Relaxed structures: LiBa2CuP2

In LiBa2CuP2, one Li atom in 4 was replaced by Zn or Cd. All runs used one cell of 24 atoms, in which the atoms and the lattice relaxed.

LiBa2CuP2 (P-6m2), relaxed in LDA (our DFT code):
{"group": "P-6m2", "cell": {"a": 4.234, "c": 8.752}, "sites": [["Ba", "2h", "1/3", "2/3", 0.2508], ["Cu", "1f", "2/3", "1/3", 0.5], ["Li", "1a", 0, 0, 0], ["P", "1b", 0, 0, 0.5], ["P", "1e", "2/3", "1/3", 0]]}

Zn substituting for Li in LiBa2CuP2 (P-6m2), 1 in 4, spin-polarized, relaxed in r2SCAN (our DFT code):
{"group": "P-6m2", "cell": {"a": 8.557, "c": 9.179}, "sites": [["Ba", "2i", "2/3", "1/3", 0.2549], ["Ba", "6n", 0.1676, 0.3353, 0.2555], ["Cu", "1d", "1/3", "2/3", 0.5], ["Cu", "3k", 0.3336, 0.1668, 0.5], ["Li", "3j", 0.0055, 0.5027, 0], ["P", "1b", 0, 0, 0.5], ["P", "1c", "1/3", "2/3", 0], ["P", "3j", 0.3251, 0.1626, 0], ["P", "3k", 0.5012, 0.0023, 0.5], ["Zn", "1a", 0, 0, 0]]}

Zn substituting for Li in LiBa2CuP2 (P-6m2), 1 in 4, spin-polarized, relaxed in PBEsol (GPAW):
{"group": "P-6m2", "cell": {"a": 8.496, "c": 9.054}, "sites": [["Ba", "2i", "2/3", "1/3", 0.2543], ["Ba", "6n", 0.1677, 0.3354, 0.2554], ["Cu", "1d", "1/3", "2/3", 0.5], ["Cu", "3k", 0.3336, 0.1668, 0.5], ["Li", "3j", 0.0045, 0.5022, 0], ["P", "1b", 0, 0, 0.5], ["P", "1c", "1/3", "2/3", 0], ["P", "3j", 0.3254, 0.1627, 0], ["P", "3k", 0.5012, 0.0023, 0.5], ["Zn", "1a", 0, 0, 0]]}

Zn substituting for Li in LiBa2CuP2 (P-6m2), 1 in 4, spin-polarized, relaxed in LDA (our DFT code):
{"group": "P-6m2", "cell": {"a": 8.355, "c": 8.964}, "sites": [["Ba", "2i", "2/3", "1/3", 0.2539], ["Ba", "6n", 0.1679, 0.3358, 0.2557], ["Cu", "1d", "1/3", "2/3", 0.5], ["Cu", "3k", 0.3334, 0.1667, 0.5], ["Li", "3j", 0.0045, 0.5023, 0], ["P", "1b", 0, 0, 0.5], ["P", "1c", "1/3", "2/3", 0], ["P", "3j", 0.3263, 0.1632, 0], ["P", "3k", 0.5012, 0.0024, 0.5], ["Zn", "1a", 0, 0, 0]]}

Cd substituting for Li in LiBa2CuP2 (P-6m2), 1 in 4, spin-polarized, relaxed in r2SCAN (our DFT code):
{"group": "P-6m2", "cell": {"a": 8.635, "c": 9.16}, "sites": [["Ba", "2i", "2/3", "1/3", 0.2549], ["Ba", "6n", 0.1688, 0.3377, 0.2568], ["Cd", "1a", 0, 0, 0], ["Cu", "1d", "1/3", "2/3", 0.5], ["Cu", "3k", 0.3332, 0.1666, 0.5], ["Li", "3j", 0.0056, 0.5028, 0], ["P", "1b", 0, 0, 0.5], ["P", "1c", "1/3", "2/3", 0], ["P", "3j", 0.342, 0.171, 0], ["P", "3k", 0.501, 0.0019, 0.5]]}

Cd substituting for Li in LiBa2CuP2 (P-6m2), 1 in 4, spin-polarized, relaxed in PBEsol (GPAW):
{"group": "P-6m2", "cell": {"a": 8.565, "c": 9.04}, "sites": [["Ba", "2i", "2/3", "1/3", 0.2544], ["Ba", "6n", 0.1689, 0.3378, 0.2569], ["Cd", "1a", 0, 0, 0], ["Cu", "1d", "1/3", "2/3", 0.5], ["Cu", "3k", 0.3333, 0.1666, 0.5], ["Li", "3j", 0.0055, 0.5028, 0], ["P", "1b", 0, 0, 0.5], ["P", "1c", "1/3", "2/3", 0], ["P", "3j", 0.3413, 0.1706, 0], ["P", "3k", 0.5012, 0.0023, 0.5]]}

Cd substituting for Li in LiBa2CuP2 (P-6m2), 1 in 4, spin-polarized, relaxed in LDA (our DFT code):
{"group": "P-6m2", "cell": {"a": 8.425, "c": 8.943}, "sites": [["Ba", "2i", "2/3", "1/3", 0.2543], ["Ba", "6n", 0.169, 0.3381, 0.257], ["Cd", "1a", 0, 0, 0], ["Cu", "1d", "1/3", "2/3", 0.5], ["Cu", "3k", 0.3333, 0.1666, 0.5], ["Li", "3j", 0.0056, 0.5028, 0], ["P", "1b", 0, 0, 0.5], ["P", "1c", "1/3", "2/3", 0], ["P", "3j", 0.3431, 0.1715, 0], ["P", "3k", 0.5012, 0.0024, 0.5]]}
